Relaxed structures from a DFT study of F on Ge's site in Ge (Fd-3m)

They can include metastable forms and reference structures, such as a clean host or a free molecule. Learned potentials proposed many of the starting structures, and made any amorphous part.

A periodic cell (FGe127, charge -1), relaxed in r2SCAN with forces of up to 0.10 eV/Å left:
128
Lattice="11.353 -11.353 0 11.353 0 11.353 0 -11.353 11.353" pbc="T T T"
F 12.053 -10.62 2.047
Ge 7.845 -6.425 2.106
Ge 4.935 -3.516 2.108
Ge 10.633 -9.213 2.27
Ge 2.163 -0.742 2.272
Ge 6.391 -7.808 3.528
Ge 3.542 -4.961 3.528
Ge 12.01 -13.521 3.56
Ge 9.182 -10.688 3.561
Ge 4.974 -6.379 4.947
Ge 7.798 -3.554 4.947
Ge 10.633 -12.069 4.982
Ge 7.794 -9.224 4.967
Ge 13.489 -9.214 4.982
Ge 10.644 -6.373 4.969
Ge 2.127 -3.557 4.965
Ge 4.977 -0.707 4.966
Ge 12.062 -16.333 6.385
Ge 9.213 -13.493 6.388
Ge 14.899 -13.48 6.374
Ge 6.372 -10.643 6.385
Ge 12.062 -10.642 6.384
Ge 3.555 -7.798 6.369
Ge 9.223 -7.803 6.375
Ge 6.385 -4.965 6.377
Ge 10.642 -14.909 7.803
Ge 7.799 -12.065 7.802
Ge 13.483 -12.064 7.803
Ge 4.949 -9.229 7.805
Ge 10.641 -9.222 7.802
Ge 16.329 -9.222 7.803
Ge 2.125 -6.404 7.803
Ge 7.806 -6.387 7.802
Ge 13.484 -6.379 7.802
Ge 4.964 -3.546 7.801
Ge 10.648 -3.527 7.807
Ge 7.826 -0.706 7.806
Ge 12.142 -19.24 9.241
Ge 9.227 -16.335 9.221
Ge 14.903 -16.332 9.209
Ge 6.371 -13.478 9.219
Ge 12.064 -13.488 9.217
Ge 17.75 -13.484 9.209
Ge 3.463 -10.565 9.238
Ge 9.217 -10.641 9.218
Ge 14.907 -10.644 9.217
Ge 6.373 -7.801 9.209
Ge 12.06 -7.797 9.217
Ge 9.22 -4.954 9.209
Ge 10.693 -17.768 10.591
Ge 7.805 -14.901 10.631
Ge 13.486 -14.911 10.636
Ge 10.644 -12.063 10.634
Ge 16.33 -12.067 10.636
Ge 4.94 -12.012 10.587
Ge 19.187 -9.274 10.592
Ge 7.795 -9.22 10.636
Ge 13.482 -9.224 10.633
Ge 4.956 -6.397 10.647
Ge 10.638 -6.376 10.636
Ge 16.32 -6.386 10.631
Ge 7.815 -3.538 10.646
Ge 13.431 -3.52 10.587
Ge 1.894 -9.46 10.829
Ge 10.879 -0.475 10.837
Ge 14.828 -19.224 11.947
Ge 20.641 -13.412 11.948
Ge 9.286 -19.219 11.995
Ge 12.065 -16.336 12.049
Ge 17.737 -16.319 12.037
Ge 14.906 -13.487 12.05
Ge 3.498 -13.431 11.986
Ge 6.368 -10.639 12.049
Ge 17.754 -10.645 12.05
Ge 12.059 -4.949 12.049
Ge 6.388 -16.321 12.054
Ge 9.222 -13.482 12.052
Ge 12.062 -10.642 12.053
Ge 9.218 -7.799 12.051
Ge 14.901 -7.804 12.051
Ge 13.524 -17.756 13.437
Ge 19.174 -12.106 13.436
Ge 4.949 -9.178 13.433
Ge 10.597 -3.531 13.433
Ge 10.65 -14.905 13.465
Ge 16.327 -14.909 13.472
Ge 7.801 -12.055 13.464
Ge 13.486 -12.067 13.47
Ge 10.64 -9.221 13.471
Ge 16.324 -9.23 13.466
Ge 7.797 -6.379 13.472
Ge 13.475 -6.382 13.464
Ge 14.941 -21.944 14.914
Ge 17.737 -19.161 14.882
Ge 12.106 -19.114 14.916
Ge 9.227 -16.324 14.881
Ge 14.897 -16.321 14.881
Ge 20.58 -16.319 14.882
Ge 6.38 -13.475 14.881
Ge 12.061 -13.482 14.887
Ge 17.739 -13.478 14.882
Ge 9.222 -10.644 14.888
Ge 14.901 -10.642 14.887
Ge 12.063 -7.803 14.887
Ge 16.323 -17.737 16.303
Ge 13.484 -14.902 16.311
Ge 19.156 -14.904 16.303
Ge 10.643 -12.064 16.311
Ge 16.32 -12.066 16.311
Ge 7.805 -9.222 16.31
Ge 13.485 -9.222 16.311
Ge 10.64 -6.388 16.31
Ge 17.754 -21.997 17.74
Ge 20.588 -19.17 17.733
Ge 14.912 -19.147 17.741
Ge 12.061 -16.303 17.74
Ge 17.739 -16.32 17.727
Ge 9.217 -13.488 17.721
Ge 14.889 -13.472 17.732
Ge 12.062 -10.642 17.726
Ge 19.163 -17.744 19.142
Ge 16.317 -14.898 19.142
Ge 13.479 -12.06 19.161
Ge 10.648 -9.229 19.164
Ge 20.661 -22.075 20.597
Ge 17.755 -19.161 20.574
Ge 14.897 -16.304 20.573
Ge 11.982 -13.394 20.593

A periodic cell (FGe127, charge -3), relaxed in r2SCAN with forces of up to 0.26 eV/Å left:
128
Lattice="11.353 -11.353 0 11.353 0 11.353 0 -11.353 11.353" pbc="T T T"
Ge 1.983 -0.565 1.711
F 11.661 -10.164 1.965
Ge 7.841 -6.42 2.123
Ge 5.007 -3.586 2.118
Ge 10.397 -8.966 2.482
Ge 12.159 -13.385 3.393
Ge 6.386 -7.802 3.558
Ge 3.549 -4.953 3.551
Ge 9.102 -10.649 3.665
Ge 10.688 -12.078 4.914
Ge 13.497 -9.264 4.913
Ge 2.095 -3.498 4.92
Ge 4.918 -0.673 4.919
Ge 4.961 -6.382 4.973
Ge 7.803 -3.539 4.973
Ge 7.728 -9.215 5.063
Ge 10.636 -6.294 5.075
Ge 12.088 -16.318 6.366
Ge 9.255 -13.479 6.354
Ge 14.902 -13.481 6.358
Ge 12.064 -10.642 6.365
Ge 3.556 -7.806 6.403
Ge 9.209 -7.787 6.423
Ge 6.386 -4.965 6.394
Ge 6.332 -10.647 6.455
Ge 10.652 -14.913 7.792
Ge 7.825 -12.079 7.795
Ge 13.486 -12.065 7.795
Ge 10.651 -9.23 7.806
Ge 16.332 -9.23 7.793
Ge 2.107 -6.406 7.82
Ge 7.795 -6.373 7.847
Ge 13.5 -6.402 7.798
Ge 4.959 -3.54 7.81
Ge 7.828 -0.683 7.822
Ge 4.916 -9.247 7.875
Ge 10.668 -3.484 7.888
Ge 9.255 -16.348 9.224
Ge 14.906 -16.339 9.217
Ge 6.407 -13.492 9.222
Ge 12.068 -13.489 9.218
Ge 17.759 -13.485 9.215
Ge 9.224 -10.644 9.224
Ge 14.91 -10.648 9.218
Ge 6.36 -7.8 9.247
Ge 12.064 -7.801 9.225
Ge 9.22 -4.938 9.249
Ge 12.185 -19.282 9.286
Ge 3.476 -10.615 9.308
Ge 10.714 -17.787 10.601
Ge 7.826 -14.927 10.638
Ge 13.488 -14.913 10.643
Ge 4.965 -12.095 10.628
Ge 10.648 -12.069 10.644
Ge 16.334 -12.07 10.643
Ge 19.207 -9.291 10.603
Ge 13.49 -9.228 10.643
Ge 16.347 -6.404 10.641
Ge 13.517 -3.542 10.629
Ge 7.798 -9.23 10.65
Ge 4.922 -6.415 10.69
Ge 10.65 -6.375 10.652
Ge 7.83 -3.504 10.69
Ge 1.855 -9.594 10.913
Ge 11.008 -0.427 10.927
Ge 14.802 -19.282 11.986
Ge 9.245 -19.175 12.009
Ge 17.737 -16.321 12.047
Ge 20.697 -13.385 11.983
Ge 6.424 -16.354 12.072
Ge 12.067 -16.337 12.063
Ge 3.591 -13.521 12.091
Ge 9.224 -13.489 12.064
Ge 14.911 -13.492 12.062
Ge 6.365 -10.652 12.057
Ge 12.065 -10.645 12.066
Ge 17.757 -10.647 12.063
Ge 9.223 -7.803 12.059
Ge 14.909 -7.804 12.064
Ge 12.072 -4.941 12.058
Ge 13.502 -17.772 13.461
Ge 10.651 -14.91 13.483
Ge 16.332 -14.912 13.492
Ge 7.798 -12.065 13.48
Ge 13.491 -12.071 13.484
Ge 19.192 -12.084 13.458
Ge 4.931 -9.227 13.478
Ge 10.644 -9.223 13.487
Ge 16.331 -9.23 13.482
Ge 7.802 -6.382 13.484
Ge 13.486 -6.377 13.478
Ge 10.646 -3.508 13.477
Ge 14.804 -22.09 14.745
Ge 17.737 -19.179 14.882
Ge 9.223 -16.317 14.912
Ge 14.895 -16.335 14.893
Ge 20.6 -16.316 14.881
Ge 6.373 -13.481 14.905
Ge 12.065 -13.487 14.907
Ge 17.755 -13.475 14.892
Ge 9.224 -10.651 14.902
Ge 14.907 -10.645 14.905
Ge 12.073 -7.803 14.901
Ge 12.066 -19.02 15.032
Ge 16.331 -17.75 16.312
Ge 13.491 -14.908 16.33
Ge 19.171 -14.91 16.311
Ge 10.647 -12.068 16.332
Ge 16.329 -12.07 16.327
Ge 7.807 -9.224 16.326
Ge 13.488 -9.227 16.332
Ge 10.645 -6.387 16.324
Ge 17.736 -22.02 17.72
Ge 14.898 -19.185 17.709
Ge 20.604 -19.183 17.748
Ge 17.748 -16.326 17.736
Ge 14.9 -13.478 17.746
Ge 12.067 -16.253 17.821
Ge 9.227 -13.487 17.759
Ge 12.071 -10.651 17.755
Ge 19.173 -17.753 19.152
Ge 16.331 -14.909 19.157
Ge 13.496 -12.074 19.189
Ge 10.656 -9.234 19.2
Ge 20.704 -22.115 20.642
Ge 17.767 -19.186 20.579
Ge 14.914 -16.337 20.576
Ge 12.039 -13.395 20.673

A periodic cell (FGe127, net moment 1 μB), relaxed in r2SCAN with forces of up to 0.13 eV/Å left:
128
Lattice="11.353 -11.353 0 11.353 0 11.353 0 -11.353 11.353" pbc="T T T"
Ge 2.014 -0.712 2.045
Ge 10.614 -9.296 2.094
Ge 7.805 -6.39 2.133
Ge 4.962 -3.549 2.131
Ge 12.049 -13.493 3.541
Ge 9.211 -10.674 3.548
Ge 6.388 -7.811 3.544
Ge 3.547 -4.969 3.546
Ge 13.482 -9.233 4.949
Ge 10.652 -6.402 4.944
Ge 4.95 -0.701 4.938
Ge 10.64 -12.076 4.973
Ge 7.807 -9.221 4.97
Ge 4.97 -6.388 4.968
Ge 2.134 -3.548 4.967
Ge 7.808 -3.545 4.966
Ge 12.064 -16.316 6.384
Ge 9.22 -13.488 6.39
Ge 14.901 -13.469 6.374
Ge 6.386 -10.647 6.389
Ge 12.063 -10.646 6.376
Ge 3.549 -7.807 6.383
Ge 9.239 -7.808 6.376
Ge 6.392 -4.965 6.381
Ge 10.642 -14.906 7.81
Ge 7.803 -12.068 7.811
Ge 13.481 -12.061 7.805
Ge 4.973 -9.217 7.81
Ge 10.649 -9.231 7.805
Ge 16.319 -9.226 7.802
Ge 2.14 -6.375 7.801
Ge 7.82 -6.383 7.796
Ge 13.482 -6.391 7.802
Ge 4.975 -3.534 7.795
Ge 10.652 -3.526 7.83
Ge 7.834 -0.701 7.829
Ge 12.036 -19.131 9.196
Ge 9.221 -16.325 9.226
Ge 14.912 -16.3 9.216
Ge 6.38 -13.485 9.228
Ge 12.063 -13.483 9.221
Ge 17.751 -13.472 9.223
Ge 3.562 -10.672 9.213
Ge 9.225 -10.646 9.222
Ge 14.904 -10.645 9.223
Ge 6.407 -7.798 9.218
Ge 12.063 -7.806 9.222
Ge 9.236 -4.96 9.224
Ge 2.332 -9.002 10.524
Ge 7.805 -14.903 10.645
Ge 13.487 -14.896 10.645
Ge 10.646 -12.064 10.644
Ge 16.326 -12.061 10.648
Ge 7.814 -9.225 10.646
Ge 13.484 -9.226 10.643
Ge 19.165 -9.238 10.63
Ge 10.65 -6.385 10.648
Ge 16.32 -6.392 10.642
Ge 5.056 -6.3 10.62
Ge 7.846 -3.511 10.64
Ge 13.476 -3.548 10.631
Ge 10.64 -17.736 10.658
Ge 4.969 -12.071 10.662
Ge 10.814 -0.555 10.914
F 12.797 -21.141 11.92
Ge 20.624 -13.442 12.048
Ge 9.226 -19.18 12.058
Ge 15.026 -19.037 12.057
Ge 6.384 -16.323 12.059
Ge 12.068 -16.316 12.061
Ge 17.796 -16.265 12.072
Ge 3.523 -13.48 12.064
Ge 9.225 -13.482 12.06
Ge 14.906 -13.479 12.063
Ge 6.39 -10.639 12.061
Ge 12.064 -10.643 12.061
Ge 17.753 -10.647 12.066
Ge 9.228 -7.802 12.062
Ge 14.902 -7.807 12.063
Ge 12.061 -4.958 12.066
Ge 13.488 -17.742 13.473
Ge 10.648 -14.898 13.482
Ge 16.319 -14.903 13.487
Ge 7.81 -12.06 13.482
Ge 13.483 -12.064 13.483
Ge 19.153 -12.094 13.486
Ge 4.962 -9.226 13.476
Ge 10.645 -9.225 13.484
Ge 16.323 -9.232 13.479
Ge 7.806 -6.391 13.487
Ge 13.479 -6.387 13.48
Ge 10.621 -3.557 13.489
Ge 14.838 -22.011 14.83
Ge 12.063 -19.21 14.842
Ge 17.736 -19.165 14.901
Ge 9.229 -16.323 14.894
Ge 14.897 -16.323 14.903
Ge 20.576 -16.334 14.909
Ge 6.384 -13.479 14.892
Ge 12.065 -13.48 14.902
Ge 17.727 -13.487 14.911
Ge 9.227 -10.642 14.903
Ge 14.904 -10.646 14.9
Ge 12.063 -7.803 14.9
Ge 16.32 -17.742 16.321
Ge 13.484 -14.901 16.325
Ge 19.157 -14.907 16.322
Ge 10.649 -12.061 16.325
Ge 16.314 -12.066 16.333
Ge 7.807 -9.225 16.325
Ge 13.483 -9.226 16.317
Ge 10.645 -6.395 16.333
Ge 17.743 -21.998 17.74
Ge 14.898 -19.164 17.729
Ge 12.065 -16.315 17.742
Ge 17.74 -16.322 17.739
Ge 9.231 -13.478 17.746
Ge 12.069 -10.64 17.743
Ge 20.582 -19.17 17.752
Ge 14.891 -13.48 17.753
Ge 19.157 -17.744 19.16
Ge 16.319 -14.905 19.161
Ge 13.454 -12.079 19.18
Ge 10.632 -9.255 19.178
Ge 17.74 -19.164 20.575
Ge 14.9 -16.324 20.574
Ge 20.657 -22.048 20.672
Ge 12.017 -13.415 20.668

A periodic cell (FGe127, charge +1), relaxed in r2SCAN with forces of up to 0.23 eV/Å left:
128
Lattice="11.353 -11.353 0 11.353 0 11.353 0 -11.353 11.353" pbc="T T T"
Ge 10.797 -9.343 2.115
Ge 7.83 -6.415 2.123
Ge 4.942 -3.526 2.124
Ge 2.011 -0.559 2.114
Ge 12.077 -13.447 3.544
Ge 9.262 -10.629 3.545
Ge 6.391 -7.812 3.538
Ge 3.543 -4.964 3.537
Ge 7.799 -3.556 4.948
Ge 10.636 -12.072 4.981
Ge 7.809 -9.215 4.966
Ge 13.502 -9.207 4.991
Ge 4.97 -6.385 4.955
Ge 10.634 -6.392 4.962
Ge 2.14 -3.547 4.966
Ge 4.964 -0.721 4.963
Ge 12.053 -16.315 6.382
Ge 9.22 -13.487 6.4
Ge 14.899 -13.481 6.392
Ge 6.393 -10.654 6.381
Ge 12.066 -10.642 6.385
Ge 3.547 -7.809 6.375
Ge 9.227 -7.808 6.392
Ge 6.385 -4.97 6.381
Ge 10.643 -14.904 7.811
Ge 7.804 -12.064 7.811
Ge 13.48 -12.059 7.805
Ge 4.97 -9.216 7.795
Ge 10.649 -9.227 7.805
Ge 16.328 -9.222 7.814
Ge 2.14 -6.388 7.795
Ge 7.801 -6.385 7.805
Ge 13.485 -6.379 7.814
Ge 4.969 -3.555 7.805
Ge 10.627 -3.58 7.763
Ge 7.773 -0.73 7.762
Ge 12.009 -19.147 9.203
Ge 9.221 -16.324 9.229
Ge 14.894 -16.321 9.23
Ge 6.383 -13.486 9.229
Ge 12.064 -13.481 9.226
Ge 17.736 -13.483 9.228
Ge 3.561 -10.696 9.203
Ge 9.227 -10.643 9.226
Ge 14.902 -10.643 9.226
Ge 6.388 -7.813 9.23
Ge 12.064 -7.805 9.227
Ge 9.226 -4.971 9.228
Ge 10.577 -0.778 10.43
Ge 2.22 -9.135 10.514
Ge 7.808 -14.899 10.643
Ge 13.479 -14.898 10.644
Ge 10.646 -12.061 10.639
Ge 16.32 -12.06 10.642
Ge 7.81 -9.228 10.645
Ge 13.483 -9.225 10.639
Ge 4.969 -6.387 10.634
Ge 10.647 -6.388 10.642
Ge 16.32 -6.388 10.642
Ge 7.828 -3.527 10.642
Ge 10.63 -17.742 10.66
Ge 4.966 -12.078 10.66
Ge 19.168 -9.22 10.651
Ge 13.488 -3.54 10.652
F 0.467 -10.879 11.062
Ge 9.308 -19.244 12.081
Ge 14.895 -19.167 12.112
Ge 6.388 -16.321 12.054
Ge 12.068 -16.325 12.064
Ge 17.75 -16.311 12.07
Ge 9.228 -13.48 12.062
Ge 14.903 -13.48 12.063
Ge 3.465 -13.402 12.083
Ge 20.617 -13.444 12.083
Ge 6.383 -10.64 12.064
Ge 12.065 -10.643 12.06
Ge 17.747 -10.647 12.062
Ge 9.227 -7.804 12.063
Ge 14.901 -7.807 12.063
Ge 12.061 -4.962 12.062
Ge 13.469 -17.736 13.502
Ge 10.647 -14.902 13.47
Ge 16.323 -14.895 13.478
Ge 7.807 -12.061 13.471
Ge 13.482 -12.062 13.474
Ge 19.174 -12.042 13.49
Ge 4.972 -9.241 13.504
Ge 10.646 -9.226 13.474
Ge 16.323 -9.228 13.469
Ge 7.812 -6.385 13.478
Ge 13.48 -6.386 13.469
Ge 10.665 -3.536 13.489
Ge 14.88 -22.002 14.911
Ge 12.062 -19.181 14.911
Ge 17.74 -19.15 14.903
Ge 9.229 -16.329 14.886
Ge 14.912 -16.32 14.902
Ge 20.58 -16.308 14.897
Ge 6.38 -13.479 14.887
Ge 12.066 -13.485 14.894
Ge 17.754 -13.481 14.897
Ge 9.224 -10.642 14.894
Ge 14.905 -10.645 14.894
Ge 12.063 -7.803 14.894
Ge 16.323 -17.738 16.323
Ge 13.483 -14.904 16.308
Ge 19.162 -14.899 16.32
Ge 10.642 -12.067 16.301
Ge 16.326 -12.063 16.304
Ge 7.805 -9.225 16.308
Ge 13.483 -9.225 16.303
Ge 10.645 -6.382 16.305
Ge 17.722 -21.989 17.722
Ge 20.571 -19.147 17.726
Ge 12.072 -16.339 17.722
Ge 17.742 -16.317 17.74
Ge 9.219 -13.489 17.715
Ge 14.913 -13.489 17.726
Ge 12.062 -10.646 17.718
Ge 14.914 -19.147 17.762
Ge 13.477 -12.073 19.121
Ge 10.633 -9.232 19.12
Ge 19.159 -17.737 19.155
Ge 16.323 -14.901 19.155
Ge 20.514 -21.976 20.504
Ge 12.089 -13.546 20.505
Ge 17.749 -19.153 20.586
Ge 14.907 -16.312 20.586

A periodic cell (FGe53, charge +1), relaxed in r2SCAN with forces of up to 0.27 eV/Å left:
54
Lattice="8.5147 -8.5147 0 8.5147 0 8.5147 0 -8.5147 8.5147" pbc="T T T"
F 8.305 -8.023 0.389
Ge 4.975 -3.565 2.131
Ge 2.172 -0.732 2.148
Ge 7.718 -6.342 2.196
Ge 9.235 -10.64 3.522
Ge 6.386 -7.853 3.541
Ge 3.548 -4.984 3.538
Ge 4.962 -0.739 4.94
Ge 7.823 -9.247 4.954
Ge 4.968 -6.385 4.957
Ge 10.646 -6.404 4.962
Ge 2.158 -3.568 4.966
Ge 7.801 -3.542 4.975
Ge 9.2 -13.508 6.385
Ge 6.395 -10.662 6.371
Ge 12.071 -10.657 6.387
Ge 3.561 -7.85 6.383
Ge 9.227 -7.82 6.381
Ge 6.392 -4.982 6.384
Ge 2.221 -6.331 7.734
Ge 7.648 -0.781 7.724
Ge 7.813 -12.067 7.792
Ge 4.998 -9.248 7.792
Ge 10.648 -9.236 7.789
Ge 7.812 -6.401 7.792
Ge 13.464 -6.403 7.783
Ge 4.972 -3.567 7.791
Ge 10.646 -3.558 7.805
Ge 6.394 -13.511 9.183
Ge 12.079 -13.486 9.246
Ge 9.231 -10.653 9.217
Ge 3.55 -10.64 9.203
Ge 6.399 -7.82 9.222
Ge 12.059 -7.815 9.22
Ge 9.225 -4.978 9.22
Ge 14.871 -10.689 9.251
Ge 10.64 -12.068 10.631
Ge 7.815 -9.238 10.63
Ge 13.462 -9.241 10.63
Ge 4.987 -6.404 10.637
Ge 10.643 -6.396 10.629
Ge 7.817 -3.564 10.637
Ge 12.06 -16.325 12.051
Ge 9.239 -13.496 12.059
Ge 14.905 -13.487 12.061
Ge 6.396 -10.656 12.052
Ge 12.061 -10.662 12.066
Ge 9.229 -7.814 12.055
Ge 13.48 -12.079 13.472
Ge 10.645 -9.231 13.459
Ge 7.806 -6.403 13.456
Ge 14.861 -16.313 14.848
Ge 12.054 -13.487 14.898
Ge 9.259 -10.632 14.913

A periodic cell (FGe53, charge -1), relaxed in r2SCAN with forces of up to 0.15 eV/Å left:
54
Lattice="8.5147 -8.5147 0 8.5147 0 8.5147 0 -8.5147 8.5147" pbc="T T T"
F 9.089 -7.651 2.016
Ge 4.983 -3.564 2.131
Ge 2.164 -0.747 2.221
Ge 7.739 -6.319 2.359
Ge 9.182 -10.666 3.536
Ge 3.535 -4.967 3.545
Ge 6.294 -7.837 3.598
Ge 7.79 -9.23 4.957
Ge 4.906 -6.388 5.004
Ge 10.649 -6.37 4.957
Ge 2.122 -3.565 4.973
Ge 7.801 -3.485 5.007
Ge 4.984 -0.702 4.973
Ge 9.24 -13.555 6.381
Ge 6.372 -10.668 6.363
Ge 12.067 -10.646 6.374
Ge 3.454 -7.793 6.401
Ge 9.219 -7.799 6.372
Ge 6.362 -4.946 6.38
Ge 4.949 -9.217 7.747
Ge 7.826 -12.085 7.752
Ge 10.643 -9.223 7.782
Ge 7.794 -6.375 7.781
Ge 13.505 -6.401 7.753
Ge 4.957 -3.539 7.823
Ge 10.638 -3.531 7.75
Ge 1.774 -6.732 7.899
Ge 8.151 -0.349 7.902
Ge 11.919 -13.605 9.03
Ge 15.026 -10.497 9.026
Ge 6.42 -13.511 9.196
Ge 9.217 -10.653 9.204
Ge 3.55 -10.643 9.193
Ge 6.365 -7.808 9.198
Ge 12.074 -7.794 9.204
Ge 9.227 -4.946 9.2
Ge 4.916 -6.348 10.54
Ge 7.77 -3.491 10.54
Ge 10.665 -12.104 10.552
Ge 7.803 -9.217 10.611
Ge 13.525 -9.243 10.551
Ge 10.637 -6.384 10.612
Ge 12.087 -16.274 12.045
Ge 14.891 -13.466 11.957
Ge 12.076 -10.652 11.968
Ge 9.223 -7.803 12.049
Ge 9.258 -13.387 12.114
Ge 6.385 -10.628 12.058
Ge 13.485 -12.064 13.4
Ge 10.673 -9.253 13.413
Ge 7.774 -6.35 13.408
Ge 14.976 -16.326 14.895
Ge 12.089 -13.465 14.876
Ge 9.216 -10.549 14.923

A periodic cell (FGe127, charge -1), relaxed in r2SCAN with forces of up to 0.17 eV/Å left:
128
Lattice="11.353 -11.353 0 11.353 0 11.353 0 -11.353 11.353" pbc="T T T"
F 11.914 -10.481 2.021
Ge 7.844 -6.421 2.107
Ge 4.955 -3.532 2.111
Ge 2.156 -0.739 2.188
Ge 10.578 -9.155 2.348
Ge 12.026 -13.49 3.531
Ge 6.385 -7.798 3.533
Ge 3.544 -4.959 3.53
Ge 9.143 -10.674 3.596
Ge 4.968 -6.378 4.949
Ge 7.799 -3.546 4.949
Ge 10.635 -12.063 4.965
Ge 7.765 -9.213 4.989
Ge 13.484 -9.214 4.964
Ge 10.634 -6.342 4.991
Ge 2.131 -3.55 4.956
Ge 4.97 -0.709 4.955
Ge 12.06 -16.326 6.381
Ge 9.219 -13.488 6.38
Ge 14.898 -13.475 6.374
Ge 6.359 -10.642 6.4
Ge 12.06 -10.638 6.378
Ge 3.548 -7.798 6.373
Ge 9.217 -7.796 6.388
Ge 6.382 -4.961 6.379
Ge 10.641 -14.905 7.792
Ge 7.801 -12.063 7.79
Ge 13.48 -12.058 7.794
Ge 4.937 -9.229 7.81
Ge 10.641 -9.22 7.796
Ge 16.328 -9.218 7.792
Ge 2.122 -6.404 7.804
Ge 7.798 -6.378 7.807
Ge 13.485 -6.379 7.79
Ge 4.966 -3.544 7.8
Ge 10.649 -3.512 7.815
Ge 7.828 -0.701 7.805
Ge 12.12 -19.236 9.241
Ge 9.232 -16.334 9.217
Ge 14.898 -16.33 9.213
Ge 6.383 -13.482 9.212
Ge 12.06 -13.482 9.215
Ge 17.751 -13.477 9.212
Ge 3.473 -10.59 9.241
Ge 9.217 -10.64 9.215
Ge 14.905 -10.639 9.215
Ge 6.364 -7.8 9.217
Ge 12.062 -7.796 9.215
Ge 9.221 -4.944 9.217
Ge 10.689 -17.762 10.593
Ge 7.807 -14.905 10.625
Ge 13.482 -14.903 10.625
Ge 10.642 -12.059 10.628
Ge 16.327 -12.059 10.626
Ge 4.953 -12.029 10.583
Ge 19.186 -9.262 10.595
Ge 7.795 -9.219 10.626
Ge 13.48 -9.221 10.627
Ge 10.642 -6.374 10.626
Ge 16.327 -6.385 10.626
Ge 7.83 -3.513 10.648
Ge 13.455 -3.533 10.587
Ge 4.932 -6.41 10.65
Ge 1.839 -9.531 10.787
Ge 10.949 -0.418 10.792
Ge 14.781 -19.268 11.925
Ge 20.688 -13.362 11.924
Ge 9.28 -19.206 12.007
Ge 6.396 -16.328 12.05
Ge 12.06 -16.327 12.049
Ge 17.735 -16.314 12.024
Ge 3.53 -13.459 11.993
Ge 14.903 -13.481 12.046
Ge 6.368 -10.642 12.046
Ge 17.75 -10.637 12.05
Ge 9.217 -7.795 12.046
Ge 14.902 -7.8 12.05
Ge 12.063 -4.947 12.047
Ge 9.221 -13.482 12.05
Ge 12.061 -10.639 12.054
Ge 13.511 -17.761 13.419
Ge 19.185 -12.087 13.419
Ge 4.936 -9.187 13.415
Ge 10.609 -3.513 13.416
Ge 10.645 -14.9 13.462
Ge 16.326 -14.902 13.46
Ge 7.8 -12.054 13.457
Ge 13.484 -12.063 13.463
Ge 10.637 -9.216 13.462
Ge 16.322 -9.223 13.462
Ge 7.795 -6.373 13.458
Ge 13.476 -6.378 13.458
Ge 14.91 -21.957 14.88
Ge 17.726 -19.16 14.867
Ge 12.097 -19.073 14.949
Ge 9.221 -16.315 14.887
Ge 14.896 -16.328 14.869
Ge 20.581 -16.304 14.866
Ge 6.381 -13.475 14.883
Ge 12.06 -13.479 14.89
Ge 17.751 -13.473 14.869
Ge 9.221 -10.641 14.887
Ge 14.901 -10.639 14.889
Ge 12.062 -7.799 14.887
Ge 16.32 -17.736 16.293
Ge 13.485 -14.906 16.295
Ge 19.158 -14.898 16.292
Ge 10.643 -12.057 16.306
Ge 16.327 -12.063 16.295
Ge 7.795 -9.217 16.293
Ge 13.479 -9.222 16.305
Ge 10.638 -6.373 16.292
Ge 17.748 -21.992 17.735
Ge 14.91 -19.151 17.733
Ge 20.574 -19.152 17.714
Ge 17.74 -16.318 17.721
Ge 9.22 -13.479 17.727
Ge 14.902 -13.48 17.714
Ge 12.062 -10.641 17.735
Ge 12.063 -16.287 17.757
Ge 19.159 -17.737 19.136
Ge 16.321 -14.899 19.134
Ge 13.495 -12.07 19.14
Ge 10.634 -9.208 19.14
Ge 20.66 -22.044 20.596
Ge 17.756 -19.162 20.57
Ge 14.905 -16.315 20.565
Ge 12.019 -13.403 20.6
